Relaxed structures: Hf3TiB4

Hydrostatic pressure was applied to Hf3TiB4. The atoms and the lattice relaxed at each pressure.

Hf3TiB4 (Cmmm), relaxed in r2SCAN (VASP):
{"group": "Cmmm", "cell": {"a": 6.717, "b": 9.509, "c": 3.369}, "sites": [["B", "4g", 0.2372, 0, 0], ["B", "4j", 0, 0.2433, 0.5], ["Hf", "2c", 0, 0.5, 0.5], ["Hf", "4e", 0.25, 0.25, 0], ["Ti", "2d", 0, 0, 0.5]]}

Hf3TiB4 (Cmmm), at 3 GPa, relaxed in PBEsol (GPAW):
{"group": "Cmmm", "cell": {"a": 6.641, "b": 9.404, "c": 3.334}, "sites": [["B", "4g", 0.2363, 0, 0], ["B", "4j", 0, 0.2428, 0.5], ["Hf", "2c", 0, 0.5, 0.5], ["Hf", "4e", 0.25, 0.25, 0], ["Ti", "2d", 0, 0, 0.5]]}

Hf3TiB4 (Cmmm), at 3 GPa, relaxed in r2SCAN (VASP):
{"group": "Cmmm", "cell": {"a": 6.68, "b": 9.457, "c": 3.351}, "sites": [["B", "4g", 0.2369, 0, 0], ["B", "4j", 0, 0.2431, 0.5], ["Hf", "2c", 0, 0.5, 0.5], ["Hf", "4e", 0.25, 0.25, 0], ["Ti", "2d", 0, 0, 0.5]]}

Hf3TiB4 (Cmmm), at 6 GPa, relaxed in PBEsol (GPAW):
{"group": "Cmmm", "cell": {"a": 6.607, "b": 9.357, "c": 3.318}, "sites": [["B", "4g", 0.236, 0, 0], ["B", "4j", 0, 0.2427, 0.5], ["Hf", "2c", 0, 0.5, 0.5], ["Hf", "4e", 0.25, 0.25, 0], ["Ti", "2d", 0, 0, 0.5]]}

Hf3TiB4 (Cmmm), at 6 GPa, relaxed in r2SCAN (VASP):
{"group": "Cmmm", "cell": {"a": 6.645, "b": 9.408, "c": 3.334}, "sites": [["B", "4g", 0.2366, 0, 0], ["B", "4j", 0, 0.243, 0.5], ["Hf", "2c", 0, 0.5, 0.5], ["Hf", "4e", 0.25, 0.25, 0], ["Ti", "2d", 0, 0, 0.5]]}

Hf3TiB4 (Cmmm), at 9 GPa, relaxed in PBEsol (GPAW):
{"group": "Cmmm", "cell": {"a": 6.576, "b": 9.312, "c": 3.302}, "sites": [["B", "4g", 0.2358, 0, 0], ["B", "4j", 0, 0.2425, 0.5], ["Hf", "2c", 0, 0.5, 0.5], ["Hf", "4e", 0.25, 0.25, 0], ["Ti", "2d", 0, 0, 0.5]]}

Hf3TiB4 (Cmmm), at 9 GPa, relaxed in r2SCAN (VASP):
{"group": "Cmmm", "cell": {"a": 6.612, "b": 9.362, "c": 3.318}, "sites": [["B", "4g", 0.2364, 0, 0], ["B", "4j", 0, 0.2428, 0.5], ["Hf", "2c", 0, 0.5, 0.5], ["Hf", "4e", 0.25, 0.25, 0], ["Ti", "2d", 0, 0, 0.5]]}

Hf3TiB4 (Cmmm), at 12 GPa, relaxed in PBEsol (GPAW):
{"group": "Cmmm", "cell": {"a": 6.546, "b": 9.27, "c": 3.287}, "sites": [["B", "4g", 0.2355, 0, 0], ["B", "4j", 0, 0.2424, 0.5], ["Hf", "2c", 0, 0.5, 0.5], ["Hf", "4e", 0.25, 0.25, 0], ["Ti", "2d", 0, 0, 0.5]]}

Hf3TiB4 (Cmmm), at 12 GPa, relaxed in r2SCAN (VASP):
{"group": "Cmmm", "cell": {"a": 6.581, "b": 9.319, "c": 3.303}, "sites": [["B", "4g", 0.2361, 0, 0], ["B", "4j", 0, 0.2427, 0.5], ["Hf", "2c", 0, 0.5, 0.5], ["Hf", "4e", 0.25, 0.25, 0], ["Ti", "2d", 0, 0, 0.5]]}
